Crystal record: Li2CSe3 (P63/mcm)

This crystal was modelled from Li2CO3 (P63/mcm) by replacing O by Se.

The geometry is from PBE (VASP, 520 eV cutoff) under symmetry constraints. Values from the machine-learned potential MACE-MPA-0, r2SCAN (VASP) and PBEsol (Quantum ESPRESSO) follow a separate relaxation.

Computing times, on virtual CPUs of a shared server
Method | k-points | One run
PBE (VASP) | 7×7×5 | not given
PBEsol (Quantum ESPRESSO) | 7×7×5 | 2.9 min on 2 CPUs
r2SCAN (VASP) | 7×7×5 | not given
MACE-MPA-0 | n/a | under 1 s on 1 CPU
One run is the wall time to compute the 12-atom cell from scratch, at fixed geometry with those k-points, plus any analysis of its bands, orbitals and charges, which differs between methods.

The density of states is a broadened average over interpolated bands, and can be 20% or more from the value at the Fermi level itself. The formation energy's elemental references include diamond-cubic C.

The crystal is hexagonal (P63/mcm). Its primitive cell in fractional coordinates:
a, b, c = 6.168, 6.168, 6.985 Å; α, β, γ = 90°, 90°, 120°
Li 0.6667 0.3333 0.5
Li 0.3333 0.6667 0.5
Li 0.6667 0.3333 0
Li 0.3333 0.6667 0
C 0 0 0.75
C 0 0 0.25
Se 0 0.305 0.25
Se 0 0.695 0.75
Se 0.695 0.695 0.25
Se 0.305 0.305 0.75
Se 0.305 0 0.25
Se 0.695 0 0.75

At 0 K, PBE finds a vibration that is very soft or unstable.

Property | Method and value
Formation energy (eV/atom) | PBE gives −0.302, MACE-MPA-0 gives −0.346, r2SCAN gives −0.405, PBEsol gives −0.281
Volume per atom (Å³) | PBE gives 19.18, MACE-MPA-0 gives 19.15, r2SCAN gives 18.84, PBEsol gives 18.06
Bulk modulus (GPa) | MACE-MPA-0 gives 31
Density of states within 0.4 eV of E_F (states/eV per atom) | PBE gives 0.18, r2SCAN gives 0.12, PBEsol gives 0.19
Highest phonon at Γ (cm⁻¹) | PBE gives 735, MACE-MPA-0 gives 695

It has no band gap in PBE, and the states at the Fermi level are mainly Se p and C p.